Relaxed structures: Cd4SeTeS2

Biaxial strain was applied to Cd4SeTeS2 in the (100) plane. Positive strain is tensile. Indices refer to the conventional cell of the ordered crystal (Amm2). The atoms and the rest of the lattice relaxed, so that the only stress is the imposed one.

Cd4SeTeS2 (Amm2), relaxed in LDA (CP2K):
{"group": "Amm2", "cell": {"a": 4.264, "b": 8.526, "c": 12.017}, "sites": [["Cd", "2a", 0, 0, 0.496], ["Cd", "2a", 0, 0, 0.9836], ["Cd", "4e", 0.5, 0.2407, 0.7601], ["S", "4d", 0, 0.2476, 0.3749], ["Se", "2b", 0.5, 0, 0.6248], ["Te", "2b", 0.5, 0, 0.1255]]}

Cd4SeTeS2 (Amm2), -1.6% biaxial strain in the (100) plane, relaxed in r2SCAN (VASP):
{"group": "Amm2", "cell": {"a": 4.402, "b": 8.523, "c": 11.998}, "sites": [["Cd", "2a", 0, 0, 0.4971], ["Cd", "2a", 0, 0, 0.985], ["Cd", "4e", 0.5, 0.2406, 0.7625], ["S", "4d", 0, 0.2472, 0.3731], ["Se", "2b", 0.5, 0, 0.623], ["Te", "2b", 0.5, 0, 0.1237]]}

Cd4SeTeS2 (Amm2), -1.6% biaxial strain in the (100) plane, relaxed in PBEsol (GPAW):
{"group": "Amm2", "cell": {"a": 4.349, "b": 8.419, "c": 11.87}, "sites": [["Cd", "2a", 0, 0, 0.497], ["Cd", "2a", 0, 0, 0.9851], ["Cd", "4e", 0.5, 0.2408, 0.7625], ["S", "4d", 0, 0.2472, 0.3731], ["Se", "2b", 0.5, 0, 0.623], ["Te", "2b", 0.5, 0, 0.1237]]}

Cd4SeTeS2 (Amm2), -1.6% biaxial strain in the (100) plane, relaxed in LDA (CP2K):
{"group": "Amm2", "cell": {"a": 4.334, "b": 8.389, "c": 11.824}, "sites": [["Cd", "2a", 0, 0, 0.4977], ["Cd", "2a", 0, 0, 0.985], ["Cd", "4e", 0.5, 0.2404, 0.7622], ["S", "4d", 0, 0.247, 0.3731], ["Se", "2b", 0.5, 0, 0.623], ["Te", "2b", 0.5, 0, 0.1237]]}

Cd4SeTeS2 (Amm2), -0.8% biaxial strain in the (100) plane, relaxed in r2SCAN (VASP):
{"group": "Amm2", "cell": {"a": 4.366, "b": 8.592, "c": 12.095}, "sites": [["Cd", "2a", 0, 0, 0.4962], ["Cd", "2a", 0, 0, 0.9843], ["Cd", "4e", 0.5, 0.2407, 0.7614], ["S", "4d", 0, 0.2475, 0.374], ["Se", "2b", 0.5, 0, 0.6239], ["Te", "2b", 0.5, 0, 0.1246]]}

Cd4SeTeS2 (Amm2), -0.8% biaxial strain in the (100) plane, relaxed in PBEsol (GPAW):
{"group": "Amm2", "cell": {"a": 4.313, "b": 8.488, "c": 11.966}, "sites": [["Cd", "2a", 0, 0, 0.4961], ["Cd", "2a", 0, 0, 0.9844], ["Cd", "4e", 0.5, 0.2409, 0.7614], ["S", "4d", 0, 0.2475, 0.374], ["Se", "2b", 0.5, 0, 0.6239], ["Te", "2b", 0.5, 0, 0.1246]]}

Cd4SeTeS2 (Amm2), -0.8% biaxial strain in the (100) plane, relaxed in LDA (CP2K):
{"group": "Amm2", "cell": {"a": 4.298, "b": 8.457, "c": 11.92}, "sites": [["Cd", "2a", 0, 0, 0.4968], ["Cd", "2a", 0, 0, 0.9843], ["Cd", "4e", 0.5, 0.2406, 0.7611], ["S", "4d", 0, 0.2473, 0.374], ["Se", "2b", 0.5, 0, 0.6239], ["Te", "2b", 0.5, 0, 0.1246]]}

Cd4SeTeS2 (Amm2), +0.8% biaxial strain in the (100) plane, relaxed in r2SCAN (VASP):
{"group": "Amm2", "cell": {"a": 4.299, "b": 8.731, "c": 12.29}, "sites": [["Cd", "2a", 0, 0, 0.4947], ["Cd", "2a", 0, 0, 0.983], ["Cd", "4e", 0.5, 0.2409, 0.7595], ["S", "4d", 0, 0.2481, 0.3757], ["Se", "2b", 0.5, 0, 0.6255], ["Te", "2b", 0.5, 0, 0.1264]]}

Cd4SeTeS2 (Amm2), +0.8% biaxial strain in the (100) plane, relaxed in PBEsol (GPAW):
{"group": "Amm2", "cell": {"a": 4.246, "b": 8.625, "c": 12.159}, "sites": [["Cd", "2a", 0, 0, 0.4946], ["Cd", "2a", 0, 0, 0.9831], ["Cd", "4e", 0.5, 0.2412, 0.7595], ["S", "4d", 0, 0.248, 0.3757], ["Se", "2b", 0.5, 0, 0.6255], ["Te", "2b", 0.5, 0, 0.1263]]}

Cd4SeTeS2 (Amm2), +0.8% biaxial strain in the (100) plane, relaxed in LDA (CP2K):
{"group": "Amm2", "cell": {"a": 4.231, "b": 8.594, "c": 12.113}, "sites": [["Cd", "2a", 0, 0, 0.4952], ["Cd", "2a", 0, 0, 0.983], ["Cd", "4e", 0.5, 0.2408, 0.7592], ["S", "4d", 0, 0.2479, 0.3757], ["Se", "2b", 0.5, 0, 0.6255], ["Te", "2b", 0.5, 0, 0.1264]]}

Cd4SeTeS2 (Amm2), +1.6% biaxial strain in the (100) plane, relaxed in r2SCAN (VASP):
{"group": "Amm2", "cell": {"a": 4.267, "b": 8.8, "c": 12.388}, "sites": [["Cd", "2a", 0, 0, 0.4942], ["Cd", "2a", 0, 0, 0.9824], ["Cd", "4e", 0.5, 0.2411, 0.7586], ["S", "4d", 0, 0.2483, 0.3765], ["Se", "2b", 0.5, 0, 0.6262], ["Te", "2b", 0.5, 0, 0.1271]]}

Cd4SeTeS2 (Amm2), +1.6% biaxial strain in the (100) plane, relaxed in PBEsol (GPAW):
{"group": "Amm2", "cell": {"a": 4.215, "b": 8.693, "c": 12.256}, "sites": [["Cd", "2a", 0, 0, 0.494], ["Cd", "2a", 0, 0, 0.9825], ["Cd", "4e", 0.5, 0.2414, 0.7586], ["S", "4d", 0, 0.2483, 0.3765], ["Se", "2b", 0.5, 0, 0.6263], ["Te", "2b", 0.5, 0, 0.127]]}

Cd4SeTeS2 (Amm2), +1.6% biaxial strain in the (100) plane, relaxed in LDA (CP2K):
{"group": "Amm2", "cell": {"a": 4.198, "b": 8.662, "c": 12.209}, "sites": [["Cd", "2a", 0, 0, 0.4946], ["Cd", "2a", 0, 0, 0.9822], ["Cd", "4e", 0.5, 0.2407, 0.7584], ["S", "4d", 0, 0.2482, 0.3765], ["Se", "2b", 0.5, 0, 0.6262], ["Te", "2b", 0.5, 0, 0.1273]]}

Cd4SeTeS2 (Amm2), +1.6% biaxial strain in the (100) plane, other dimensions held, relaxed in r2SCAN (VASP):
{"group": "Amm2", "cell": {"a": 4.332, "b": 8.8, "c": 12.388}, "sites": [["Cd", "2a", 0, 0, 0.4948], ["Cd", "2a", 0, 0, 0.9834], ["Cd", "4e", 0.5, 0.2411, 0.7594], ["S", "4d", 0, 0.2485, 0.3757], ["Se", "2b", 0.5, 0, 0.6255], ["Te", "2b", 0.5, 0, 0.1263]]}

Cd4SeTeS2 (Amm2), +1.6% biaxial strain in the (100) plane, other dimensions held, relaxed in PBEsol (GPAW):
{"group": "Amm2", "cell": {"a": 4.279, "b": 8.693, "c": 12.256}, "sites": [["Cd", "2a", 0, 0, 0.4947], ["Cd", "2a", 0, 0, 0.9834], ["Cd", "4e", 0.5, 0.2414, 0.7593], ["S", "4d", 0, 0.2484, 0.3757], ["Se", "2b", 0.5, 0, 0.6256], ["Te", "2b", 0.5, 0, 0.1262]]}

Cd4SeTeS2 (Amm2), +1.6% biaxial strain in the (100) plane, other dimensions held, relaxed in LDA (CP2K):
{"group": "Amm2", "cell": {"a": 4.264, "b": 8.662, "c": 12.209}, "sites": [["Cd", "2a", 0, 0, 0.4952], ["Cd", "2a", 0, 0, 0.9833], ["Cd", "4e", 0.5, 0.2409, 0.7591], ["S", "4d", 0, 0.2483, 0.3757], ["Se", "2b", 0.5, 0, 0.6255], ["Te", "2b", 0.5, 0, 0.1263]]}
